Y3LuO6 (P3m1)

Y3LuO6 was modelled from La3LuO6 (P3m1; itself made from La2O3 by substitution) by replacing La by Y.

How was it computed?
Our DFT code relaxed the cell in HSE06, with our DFT code's soft PAW datasets, plane waves to 420 eV, Gaussian smearing of 0.02 eV. A copy was also relaxed with r2SCAN (our DFT code).

Computing times, on virtual CPUs of a shared AMD EPYC server
Method | k-points | One run
HSE06 (our DFT code) | 7×7×2 | 60 s on 2 CPUs
HSE06 (VASP) | 5×5×2 | not given
r2SCAN (our DFT code) | 7×7×2 | 18 s on 1 CPU
LAK (VASP) | 7×7×2 | not given
DD-RSH-CAM (VASP) | 4×4×1 | not given
HSE06+BSE (VASP) | 7×7×2 | not given
One run is the wall time to compute the 10-atom cell from scratch, at fixed geometry with those k-points, plus any analysis of its bands, orbitals and charges, which differs between methods. One run of DD-RSH-CAM (VASP) leaves out the run for its permittivity. Semilocal runs correct the energies, forces and stresses of HSE06 (VASP) for a coarse k-mesh, and a single run's time leaves them out. The time of a method with +BSE in its name includes its semilocal bands and screening, but not the run whose gap it borrows.

For the thermal conductivity, force constants were fitted to randomly displaced supercells, with k-meshes of their own, for the phonons' Boltzmann equation with three-phonon, four-phonon and isotope scattering. The crystal is perfect, ordered and at its 0 K volume, and conduction and scattering by electrons are left out. With r2SCAN or PBEsol, half of about 90 measured crystals came within a fifth and nine in ten within a factor of 2, not counting the softest and most anharmonic, for which no value is given. Heat that tunnels between modes is added, by Wigner's formula. Where vibrations are sensitive to thermal motion, as here, PBEsol has typically come out a sixth too low. A random alloy can conduct several times less than an ordered one, and tens of times less if its masses differ widely.

Where are the atoms?
data_Y3LuO6
_symmetry_space_group_name_H-M 'P3m1'
_symmetry_Int_Tables_number 156
_cell_length_a 3.628
_cell_length_b 3.628
_cell_length_c 11.652
_cell_angle_alpha 90
_cell_angle_beta 90
_cell_angle_gamma 120
loop_
_atom_site_label
_atom_site_fract_x
_atom_site_fract_y
_atom_site_fract_z
O1 0.6667 0.3333 0.1769
O2 0.3333 0.6667 0.3242
O3 0 0 0.9979
O4 0.6667 0.3333 0.6742
O5 0.3333 0.6667 0.8201
O6 0 0 0.5015
Y1 0.6667 0.3333 0.3785
Y2 0.3333 0.6667 0.1259
Y3 0.6667 0.3333 0.8743
Lu1 0.3333 0.6667 0.6264

What does the calculation predict?
Band gap (eV): HSE06 gives 5.80, r2SCAN gives 4.69
Formation energy (eV/atom): HSE06 gives −3.652, r2SCAN gives −3.819
Volume per atom (Å³): HSE06 gives 13.29, r2SCAN gives 13.32
Mean lattice thermal conductivity at 300 K (W/(m K)): r2SCAN gives 3.63

In HSE06 the gap is indirect; the valence edge is mainly O p. Excitons were added by the Bethe-Salpeter equation (HSE06+BSE, in VASP), on PBEsol bands moved rigidly to the gap of HSE06. The equation's k-mesh and limited bands can put its refractive index 5% off, or 10% near the absorption edge. HSE06's gap is often 1 to 3 eV too narrow in a wide-gap crystal, and about 1 eV in a thin film, which puts the excitons too low by as much, and an index up to 15% too high. In HSE06+BSE, the mean refractive index at 589 nm is 2.14.

What is known of its stability?
At 0 K, PBEsol in our DFT code finds no imaginary vibration at the zone centre.